Relaxed structures: MgZnSe2

A uniaxial stress strained MgZnSe2 along [0001]. Positive strain is tensile. The atoms and the rest of the lattice relaxed, so that the only stress is the imposed one.

MgZnSe2 (P3m1), +0.75% uniaxial strain along [0001], relaxed in PBEsol (VASP):
{"group": "P3m1", "cell": {"a": 4.077, "c": 6.761}, "sites": [["Mg", "1a", 0, 0, 0.5036], ["Se", "1a", 0, 0, 0.887], ["Se", "1c", "2/3", "1/3", 0.3661], ["Zn", "1c", "2/3", "1/3", 0.0039]]}

MgZnSe2 (P3m1), +1.5% uniaxial strain along [0001], relaxed in PBEsol (VASP):
{"group": "P3m1", "cell": {"a": 4.068, "c": 6.812}, "sites": [["Mg", "1a", 0, 0, 0.5044], ["Se", "1a", 0, 0, 0.8863], ["Se", "1c", "2/3", "1/3", 0.3651], ["Zn", "1c", "2/3", "1/3", 0.0048]]}

MgZnSe2 (P3m1), +2.25% uniaxial strain along [0001], relaxed in PBEsol (VASP):
{"group": "P3m1", "cell": {"a": 4.06, "c": 6.862}, "sites": [["Mg", "1a", 0, 0, 0.5052], ["Se", "1a", 0, 0, 0.8858], ["Se", "1c", "2/3", "1/3", 0.3641], ["Zn", "1c", "2/3", "1/3", 0.0056]]}

MgZnSe2 (P3m1), +2.25% uniaxial strain along [0001], other dimensions held, relaxed in PBEsol (VASP):
{"group": "P3m1", "cell": {"a": 4.086, "c": 6.862}, "sites": [["Mg", "1a", 0, 0, 0.5043], ["Se", "1a", 0, 0, 0.8863], ["Se", "1c", "2/3", "1/3", 0.3648], ["Zn", "1c", "2/3", "1/3", 0.0052]]}
